Relaxed structures: Sn2S3Se

In Sn2S3Se, every Sn atom was replaced by Ti, Zr, Hf or Pt. Each began in the structure of Sn2S3Se, and the atoms and the lattice relaxed within its symmetry.

Sn2S3Se (Pm), relaxed in r2SCAN+rVV10 (our DFT code):
{"group": "Pm", "cell": {"a": 6.049, "b": 3.703, "c": 6.408, "beta": 90.04}, "sites": [["S", "1a", 0.7576, 0, 0.3306], ["S", "1b", 0.2395, 0.5, 0.1665], ["S", "1b", 0.7598, 0.5, 0.8324], ["Se", "1a", 0.265, 0, 0.6642], ["Sn", "1a", 0.0011, 0, 0.0002], ["Sn", "1b", 0.9981, 0.5, 0.4966]]}

Sn2S3Se (Pm), relaxed in rVV10 (our DFT code):
{"group": "Pm", "cell": {"a": 5.908, "b": 3.79, "c": 6.558, "beta": 90.02}, "sites": [["S", "1a", 0.7471, 0, 0.3301], ["S", "1b", 0.2492, 0.5, 0.1669], ["S", "1b", 0.7494, 0.5, 0.833], ["Se", "1a", 0.2766, 0, 0.6637], ["Sn", "1a", 0.0016, 0, 0.0004], ["Sn", "1b", 0.9972, 0.5, 0.4964]]}

Sn2S3Se (Pm), relaxed in vdW-DF-cx (SIESTA):
{"group": "Pm", "cell": {"a": 5.889, "b": 3.756, "c": 6.497, "beta": 90.11}, "sites": [["S", "1a", 0.7445, 0, 0.3294], ["S", "1b", 0.2523, 0.5, 0.1676], ["S", "1b", 0.7481, 0.5, 0.833], ["Se", "1a", 0.2772, 0, 0.6637], ["Sn", "1a", 0.0024, 0, 0.0005], ["Sn", "1b", 0.9966, 0.5, 0.4963]]}

Ti2S3Se (Pm), relaxed in r2SCAN+rVV10 (our DFT code):
{"group": "Pm", "cell": {"a": 5.86, "b": 3.439, "c": 5.961, "beta": 90.11}, "sites": [["S", "1a", 0.76, 0, 0.3319], ["S", "1b", 0.2377, 0.5, 0.1654], ["S", "1b", 0.7643, 0.5, 0.8304], ["Se", "1a", 0.2667, 0, 0.666], ["Ti", "1a", 0.9982, 0, 0.0019], ["Ti", "1b", 0.9943, 0.5, 0.4949]]}

Ti2S3Se (Pm), relaxed in rVV10 (our DFT code):
{"group": "Pm", "cell": {"a": 5.86, "b": 3.468, "c": 6.011, "beta": 90.17}, "sites": [["S", "1a", 0.7562, 0, 0.3318], ["S", "1b", 0.2408, 0.5, 0.1656], ["S", "1b", 0.7614, 0.5, 0.8302], ["Se", "1a", 0.2721, 0, 0.666], ["Ti", "1a", 0.998, 0, 0.0023], ["Ti", "1b", 0.9925, 0.5, 0.4945]]}

Ti2S3Se (Pm), relaxed in vdW-DF-cx (SIESTA):
{"group": "Pm", "cell": {"a": 5.819, "b": 3.414, "c": 5.914, "beta": 90.11}, "sites": [["S", "1a", 0.7526, 0, 0.3317], ["S", "1b", 0.2442, 0.5, 0.1656], ["S", "1b", 0.7582, 0.5, 0.8305], ["Se", "1a", 0.2752, 0, 0.6657], ["Ti", "1a", 0.9978, 0, 0.0028], ["Ti", "1b", 0.993, 0.5, 0.4942]]}

Zr2S3Se (Pm), relaxed in vdW-DF-cx (SIESTA):
{"group": "Pm", "cell": {"a": 5.92, "b": 3.671, "c": 6.354, "beta": 90.15}, "sites": [["S", "1a", 0.7516, 0, 0.3312], ["S", "1b", 0.2453, 0.5, 0.1661], ["S", "1b", 0.7557, 0.5, 0.8312], ["Se", "1a", 0.275, 0, 0.6652], ["Zr", "1a", 0.9994, 0, 0.0011], ["Zr", "1b", 0.9941, 0.5, 0.4957]]}

Hf2S3Se (Pm), relaxed in r2SCAN+rVV10 (our DFT code):
{"group": "Pm", "cell": {"a": 5.989, "b": 3.66, "c": 6.336, "beta": 90.12}, "sites": [["Hf", "1a", 0.9992, 0, 0.0007], ["Hf", "1b", 0.9957, 0.5, 0.4961], ["S", "1a", 0.7597, 0, 0.3316], ["S", "1b", 0.2372, 0.5, 0.1658], ["S", "1b", 0.7631, 0.5, 0.831], ["Se", "1a", 0.2662, 0, 0.6653]]}

Hf2S3Se (Pm), relaxed in vdW-DF-cx (SIESTA):
{"group": "Pm", "cell": {"a": 5.93, "b": 3.64, "c": 6.299, "beta": 90.18}, "sites": [["Hf", "1a", 0.9991, 0, 0.0012], ["Hf", "1b", 0.995, 0.5, 0.4955], ["S", "1a", 0.7538, 0, 0.3313], ["S", "1b", 0.243, 0.5, 0.1661], ["S", "1b", 0.7577, 0.5, 0.8309], ["Se", "1a", 0.2727, 0, 0.6655]]}

Pt2S3Se (Pm), relaxed in r2SCAN+rVV10 (our DFT code):
{"group": "Pm", "cell": {"a": 5.194, "b": 3.592, "c": 6.224, "beta": 90.1}, "sites": [["Pt", "1a", 0.0007, 0, 0.0016], ["Pt", "1b", 0.9984, 0.5, 0.4951], ["S", "1a", 0.7583, 0, 0.3315], ["S", "1b", 0.231, 0.5, 0.1668], ["S", "1b", 0.7725, 0.5, 0.8312], ["Se", "1a", 0.2601, 0, 0.6643]]}

Pt2S3Se (Pm), relaxed in rVV10 (our DFT code):
{"group": "Pm", "cell": {"a": 5.095, "b": 3.671, "c": 6.36, "beta": 90.13}, "sites": [["Pt", "1a", 0.0004, 0, 0.0018], ["Pt", "1b", 0.9983, 0.5, 0.4948], ["S", "1a", 0.7494, 0, 0.3318], ["S", "1b", 0.2378, 0.5, 0.167], ["S", "1b", 0.7657, 0.5, 0.8308], ["Se", "1a", 0.2695, 0, 0.6642]]}

Pt2S3Se (Pm), relaxed in vdW-DF-cx (SIESTA):
{"group": "Pm", "cell": {"a": 4.861, "b": 3.627, "c": 6.286, "beta": 90.25}, "sites": [["Pt", "1a", 0.0002, 0, 0.003], ["Pt", "1b", 0.9948, 0.5, 0.4937], ["S", "1a", 0.7382, 0, 0.3303], ["S", "1b", 0.2477, 0.5, 0.168], ["S", "1b", 0.7571, 0.5, 0.8313], ["Se", "1a", 0.2831, 0, 0.6641]]}

Pt2S3Se (Pm), held on the lattice of Sn2S3Se, relaxed in r2SCAN+rVV10 (our DFT code):
{"group": "Pm", "cell": {"a": 6.048, "b": 3.704, "c": 6.407, "beta": 90.03}, "sites": [["Pt", "1a", 0.0009, 0, 0.0015], ["Pt", "1b", 0.9999, 0.5, 0.4952], ["S", "1a", 0.8009, 0, 0.3326], ["S", "1b", 0.1907, 0.5, 0.1664], ["S", "1b", 0.8122, 0.5, 0.8309], ["Se", "1a", 0.2165, 0, 0.6639]]}

Pt2S3Se (Pm), held on the lattice of Sn2S3Se, relaxed in rVV10 (our DFT code):
{"group": "Pm", "cell": {"a": 5.906, "b": 3.791, "c": 6.556, "beta": 90.01}, "sites": [["Pt", "1a", 0.0005, 0, 0.9984], ["Pt", "1b", 0.9998, 0.5, 0.505], ["S", "1a", 0.7924, 0, 0.6668], ["S", "1b", 0.197, 0.5, 0.8335], ["S", "1b", 0.8054, 0.5, 0.1694], ["Se", "1a", 0.226, 0, 0.3364]]}

Pt2S3Se (Pm), held on the lattice of Sn2S3Se, relaxed in vdW-DF-cx (SIESTA):
{"group": "Pm", "cell": {"a": 5.888, "b": 3.757, "c": 6.497, "beta": 90.09}, "sites": [["Pt", "1a", 0.9997, 0, 0.0026], ["Pt", "1b", 0.998, 0.5, 0.4941], ["S", "1a", 0.7941, 0, 0.3326], ["S", "1b", 0.1946, 0.5, 0.167], ["S", "1b", 0.8071, 0.5, 0.8305], ["Se", "1a", 0.2275, 0, 0.6637]]}
